Relaxed structures: Pt2Al3

In Pt2Al3, one Al atom in 18 (6-fold site) was replaced by Na, Nb or Ta. All runs used one cell of 30 atoms, in which the atoms and the lattice relaxed.

Pt2Al3 (P-3m1), relaxed in r2SCAN+D3(BJ):
{"group": "P-3m1", "cell": {"a": 4.187, "c": 5.178}, "sites": [["Al", "1a", 0, 0, 0], ["Al", "2d", "1/3", "2/3", 0.6467], ["Pt", "2d", "1/3", "2/3", 0.1661]]}

Na substituting for Al (6-fold site) in Pt2Al3 (P-3m1), 1 in 18, relaxed in r2SCAN:
{"group": "P-31m", "cell": {"a": 7.321, "c": 10.416}, "sites": [["Al", "1b", 0, 0, 0.5], ["Al", "2c", "1/3", "2/3", 0], ["Al", "2d", "1/3", "2/3", 0.5], ["Al", "6k", 0, 0.33, 0.8239], ["Al", "6k", 0, 0.3333, 0.3244], ["Na", "1a", 0, 0, 0], ["Pt", "6k", 0, 0.3332, 0.5827], ["Pt", "6k", 0, 0.3446, 0.0873]]}

Na substituting for Al (6-fold site) in Pt2Al3 (P-3m1), 1 in 18, relaxed in PBEsol:
{"group": "P-31m", "cell": {"a": 7.313, "c": 10.392}, "sites": [["Al", "1b", 0, 0, 0.5], ["Al", "2c", "1/3", "2/3", 0], ["Al", "2d", "1/3", "2/3", 0.5], ["Al", "6k", 0, 0.3287, 0.824], ["Al", "6k", 0, 0.3339, 0.3241], ["Na", "1a", 0, 0, 0], ["Pt", "6k", 0, 0.3331, 0.5819], ["Pt", "6k", 0, 0.3451, 0.0864]]}

Na substituting for Al (6-fold site) in Pt2Al3 (P-3m1), 1 in 18, relaxed in r2SCAN+D3(BJ):
{"group": "P-31m", "cell": {"a": 7.283, "c": 10.372}, "sites": [["Al", "1b", 0, 0, 0.5], ["Al", "2c", "1/3", "2/3", 0], ["Al", "2d", "1/3", "2/3", 0.5], ["Al", "6k", 0, 0.33, 0.8238], ["Al", "6k", 0, 0.3333, 0.3242], ["Na", "1a", 0, 0, 0], ["Pt", "6k", 0, 0.3332, 0.5827], ["Pt", "6k", 0, 0.344, 0.0871]]}

Na substituting for Al (6-fold site) in Pt2Al3 (P-3m1), 1 in 18, relaxed in HSE06:
{"group": "P-31m", "cell": {"a": 7.32, "c": 10.402}, "sites": [["Al", "1b", 0, 0, 0.5], ["Al", "2c", "1/3", "2/3", 0], ["Al", "2d", "1/3", "2/3", 0.5], ["Al", "6k", 0, 0.3293, 0.8231], ["Al", "6k", 0, 0.3335, 0.3238], ["Na", "1a", 0, 0, 0], ["Pt", "6k", 0, 0.3333, 0.5812], ["Pt", "6k", 0, 0.3451, 0.0862]]}

Na substituting for Al (6-fold site) in Pt2Al3 (P-3m1), 1 in 18, relaxed in HISS:
{"group": "P-31m", "cell": {"a": 7.303, "c": 10.365}, "sites": [["Al", "1b", 0, 0, 0.5], ["Al", "2c", "1/3", "2/3", 0], ["Al", "2d", "1/3", "2/3", 0.5], ["Al", "6k", 0, 0.3298, 0.8228], ["Al", "6k", 0, 0.3333, 0.3235], ["Na", "1a", 0, 0, 0], ["Pt", "6k", 0, 0.3333, 0.5805], ["Pt", "6k", 0, 0.3447, 0.0855]]}

Nb substituting for Al (6-fold site) in Pt2Al3 (P-3m1), 1 in 18, relaxed in r2SCAN:
{"group": "P-31m", "cell": {"a": 7.363, "c": 10.351}, "sites": [["Al", "1b", 0, 0, 0.5], ["Al", "2c", "1/3", "2/3", 0], ["Al", "2d", "1/3", "2/3", 0.5], ["Al", "6k", 0, 0.3339, 0.8219], ["Al", "6k", 0, 0.3354, 0.3249], ["Nb", "1a", 0, 0, 0], ["Pt", "6k", 0, 0.3324, 0.5825], ["Pt", "6k", 0, 0.3376, 0.0839]]}

Nb substituting for Al (6-fold site) in Pt2Al3 (P-3m1), 1 in 18, relaxed in PBEsol:
{"group": "P-31m", "cell": {"a": 7.349, "c": 10.335}, "sites": [["Al", "1b", 0, 0, 0.5], ["Al", "2c", "1/3", "2/3", 0], ["Al", "2d", "1/3", "2/3", 0.5], ["Al", "6k", 0, 0.3324, 0.8219], ["Al", "6k", 0, 0.3359, 0.3246], ["Nb", "1a", 0, 0, 0], ["Pt", "6k", 0, 0.3323, 0.5817], ["Pt", "6k", 0, 0.338, 0.083]]}

Nb substituting for Al (6-fold site) in Pt2Al3 (P-3m1), 1 in 18, relaxed in r2SCAN+D3(BJ):
{"group": "P-31m", "cell": {"a": 7.329, "c": 10.307}, "sites": [["Al", "1b", 0, 0, 0.5], ["Al", "2c", "1/3", "2/3", 0], ["Al", "2d", "1/3", "2/3", 0.5], ["Al", "6k", 0, 0.3339, 0.8218], ["Al", "6k", 0, 0.3353, 0.3248], ["Nb", "1a", 0, 0, 0], ["Pt", "6k", 0, 0.3324, 0.5824], ["Pt", "6k", 0, 0.3379, 0.0838]]}

Nb substituting for Al (6-fold site) in Pt2Al3 (P-3m1), 1 in 18, relaxed in HSE06:
{"group": "P-31m", "cell": {"a": 7.362, "c": 10.319}, "sites": [["Al", "1b", 0, 0, 0.5], ["Al", "2c", "1/3", "2/3", 0], ["Al", "2d", "1/3", "2/3", 0.5], ["Al", "6k", 0, 0.3339, 0.8216], ["Al", "6k", 0, 0.3355, 0.3239], ["Nb", "1a", 0, 0, 0], ["Pt", "6k", 0, 0.3323, 0.5809], ["Pt", "6k", 0, 0.3371, 0.0821]]}

Nb substituting for Al (6-fold site) in Pt2Al3 (P-3m1), 1 in 18, relaxed in HISS:
{"group": "P-31m", "cell": {"a": 7.344, "c": 10.282}, "sites": [["Al", "1b", 0, 0, 0.5], ["Al", "2c", "1/3", "2/3", 0], ["Al", "2d", "1/3", "2/3", 0.5], ["Al", "6k", 0, 0.3344, 0.8215], ["Al", "6k", 0, 0.3353, 0.3235], ["Nb", "1a", 0, 0, 0], ["Pt", "6k", 0, 0.3323, 0.5803], ["Pt", "6k", 0, 0.3369, 0.0814]]}

Ta substituting for Al (6-fold site) in Pt2Al3 (P-3m1), 1 in 18, relaxed in r2SCAN:
{"group": "P-31m", "cell": {"a": 7.359, "c": 10.357}, "sites": [["Al", "1b", 0, 0, 0.5], ["Al", "2c", "1/3", "2/3", 0], ["Al", "2d", "1/3", "2/3", 0.5], ["Al", "6k", 0, 0.3335, 0.8217], ["Al", "6k", 0, 0.3353, 0.3251], ["Pt", "6k", 0, 0.3325, 0.5825], ["Pt", "6k", 0, 0.3367, 0.0835], ["Ta", "1a", 0, 0, 0]]}

Ta substituting for Al (6-fold site) in Pt2Al3 (P-3m1), 1 in 18, relaxed in PBEsol:
{"group": "P-31m", "cell": {"a": 7.345, "c": 10.343}, "sites": [["Al", "1b", 0, 0, 0.5], ["Al", "2c", "1/3", "2/3", 0], ["Al", "2d", "1/3", "2/3", 0.5], ["Al", "6k", 0, 0.3324, 0.8215], ["Al", "6k", 0, 0.3356, 0.3248], ["Pt", "6k", 0, 0.3324, 0.5817], ["Pt", "6k", 0, 0.337, 0.0827], ["Ta", "1a", 0, 0, 0]]}

Ta substituting for Al (6-fold site) in Pt2Al3 (P-3m1), 1 in 18, relaxed in r2SCAN+D3(BJ):
{"group": "P-31m", "cell": {"a": 7.325, "c": 10.312}, "sites": [["Al", "1b", 0, 0, 0.5], ["Al", "2c", "1/3", "2/3", 0], ["Al", "2d", "1/3", "2/3", 0.5], ["Al", "6k", 0, 0.3335, 0.8215], ["Al", "6k", 0, 0.3352, 0.3249], ["Pt", "6k", 0, 0.3325, 0.5824], ["Pt", "6k", 0, 0.337, 0.0835], ["Ta", "1a", 0, 0, 0]]}

Ta substituting for Al (6-fold site) in Pt2Al3 (P-3m1), 1 in 18, relaxed in HSE06:
{"group": "P-31m", "cell": {"a": 7.359, "c": 10.328}, "sites": [["Al", "1b", 0, 0, 0.5], ["Al", "2c", "1/3", "2/3", 0], ["Al", "2d", "1/3", "2/3", 0.5], ["Al", "6k", 0, 0.3333, 0.8212], ["Al", "6k", 0, 0.3353, 0.3242], ["Pt", "6k", 0, 0.3324, 0.581], ["Pt", "6k", 0, 0.3367, 0.0818], ["Ta", "1a", 0, 0, 0]]}

Ta substituting for Al (6-fold site) in Pt2Al3 (P-3m1), 1 in 18, relaxed in HISS:
{"group": "P-31m", "cell": {"a": 7.34, "c": 10.291}, "sites": [["Al", "1b", 0, 0, 0.5], ["Al", "2c", "1/3", "2/3", 0], ["Al", "2d", "1/3", "2/3", 0.5], ["Al", "6k", 0, 0.3335, 0.8211], ["Al", "6k", 0, 0.3351, 0.3238], ["Pt", "6k", 0, 0.3325, 0.5804], ["Pt", "6k", 0, 0.3366, 0.0811], ["Ta", "1a", 0, 0, 0]]}
